Relaxed structures: Ta3Cu2

In Ta3Cu2, every Cu atom was replaced by Co, Ni or Ag. Each began in the structure of Ta3Cu2, and the atoms and the lattice relaxed within its symmetry.

Ta3Cu2 (I4/mmm), relaxed in PBEsol:
{"group": "I4/mmm", "cell": {"a": 3.247, "c": 14.516}, "sites": [["Cu", "4e", 0, 0, 0.2079], ["Ta", "2a", 0, 0, 0], ["Ta", "4e", 0, 0, 0.391]]}

Ta3Cu2 (I4/mmm), relaxed in r2SCAN+rVV10:
{"group": "I4/mmm", "cell": {"a": 3.248, "c": 14.613}, "sites": [["Cu", "4e", 0, 0, 0.208], ["Ta", "2a", 0, 0, 0], ["Ta", "4e", 0, 0, 0.3901]]}

Ta3Co2 (I4/mmm), relaxed in PBEsol:
{"group": "I4/mmm", "cell": {"a": 3.113, "c": 15.158}, "sites": [["Co", "4e", 0, 0, 0.2026], ["Ta", "2a", 0, 0, 0], ["Ta", "4e", 0, 0, 0.377]]}

Ta3Co2 (I4/mmm), relaxed in r2SCAN+rVV10:
{"group": "I4/mmm", "cell": {"a": 3.108, "c": 15.321}, "sites": [["Co", "4e", 0, 0, 0.2025], ["Ta", "2a", 0, 0, 0], ["Ta", "4e", 0, 0, 0.3761]]}

Ta3Ni2 (I4/mmm), relaxed in r2SCAN+rVV10:
{"group": "I4/mmm", "cell": {"a": 3.144, "c": 15.094}, "sites": [["Ni", "4e", 0, 0, 0.206], ["Ta", "2a", 0, 0, 0], ["Ta", "4e", 0, 0, 0.38]]}

Ta3Ag2 (I4/mmm), relaxed in PBEsol:
{"group": "I4/mmm", "cell": {"a": 3.339, "c": 15.396}, "sites": [["Ag", "4e", 0, 0, 0.2026], ["Ta", "2a", 0, 0, 0], ["Ta", "4e", 0, 0, 0.4017]]}

Ta3Ag2 (I4/mmm), relaxed in r2SCAN+rVV10:
{"group": "I4/mmm", "cell": {"a": 3.346, "c": 15.476}, "sites": [["Ag", "4e", 0, 0, 0.2027], ["Ta", "2a", 0, 0, 0], ["Ta", "4e", 0, 0, 0.4018]]}

Ta3Ag2 (I4/mmm), held on the lattice of Ta3Cu2, relaxed in r2SCAN:
{"group": "I4/mmm", "cell": {"a": 3.259, "c": 14.655}, "sites": [["Ag", "4e", 0, 0, 0.2037], ["Ta", "2a", 0, 0, 0], ["Ta", "4e", 0, 0, 0.4]]}

Ta3Ag2 (I4/mmm), held on the lattice of Ta3Cu2, relaxed in PBEsol:
{"group": "I4/mmm", "cell": {"a": 3.247, "c": 14.517}, "sites": [["Ag", "4e", 0, 0, 0.2038], ["Ta", "2a", 0, 0, 0], ["Ta", "4e", 0, 0, 0.3999]]}

Ta3Ag2 (I4/mmm), held on the lattice of Ta3Cu2, relaxed in r2SCAN+rVV10:
{"group": "I4/mmm", "cell": {"a": 3.248, "c": 14.612}, "sites": [["Ag", "4e", 0, 0, 0.2038], ["Ta", "2a", 0, 0, 0], ["Ta", "4e", 0, 0, 0.3998]]}
